Triclinic Fe2Co4Ni3Pd from first principles

Fe2Co4Ni3Pd was built from FeCo2Ni2 (C2/m; itself made from Ni by substitution) by replacing 25% of the Ni by Pd in an ordered pattern.

Structure relaxed by PBEsol in the program VASP. Also run on that structure: r2SCAN (VASP). Relaxed separately: the machine-learned potential PET-OMat-S.

Computing times, on virtual CPUs of a shared Intel Xeon server
Method | k-points | One run
PBEsol (VASP) | 9×8×6 | 4.1 min on 16 CPUs
r2SCAN (VASP) | 9×8×6 | 13 min on 16 CPUs
PET-OMat-S | n/a | under 1 s on 1 CPU
One run is the wall time to compute the 10-atom cell from scratch, at fixed geometry with those k-points, plus any analysis of its bands, orbitals and charges, which differs between methods.

The density of states is a broadened average over interpolated bands, and can be 20% or more from the value at the Fermi level itself. The spins were started parallel, and another order may lie lower.

The crystal is triclinic (P1). Its primitive cell in POSCAR format:
Fe2Co4Ni3Pd
1.0
-4.1293 1.2492 0.0089
-0.001 4.9935 -0.0035
-1.1131 -1.2443 -5.34
Fe Co Pd Ni
2 4 1 3
Direct
0.5005 0.2511 0.4931
0.5024 0.7453 0.4927
0.9064 0.9395 0.6912
0.8932 0.4554 0.696
0.0929 0.0503 0.3095
0.0945 0.5573 0.3078
0.3 0.1502 0.9016
0.2996 0.6498 0.8998
0.7109 0.8451 0.1023
0.6996 0.356 0.1062

At 0 K, PET-OMat-S finds no imaginary vibration at the zone centre. In PBEsol it is unstable against its elements.

Property | PBEsol | PET-OMat-S | r2SCAN
Formation energy (eV/atom) | 0.028 | 0.016 | n/a
Spin moment per atom (μB) | 1.39 | n/a | 1.53
Volume per atom (Å³) | 11.02 | 11.51 | n/a
Bulk modulus (GPa) | n/a | 165 | n/a
Density of states within 0.4 eV of E_F (states/eV per atom) | 1.10 | n/a | 0.87

It has no band gap in PBEsol, and the states at the Fermi level are mainly Co d and Ni d.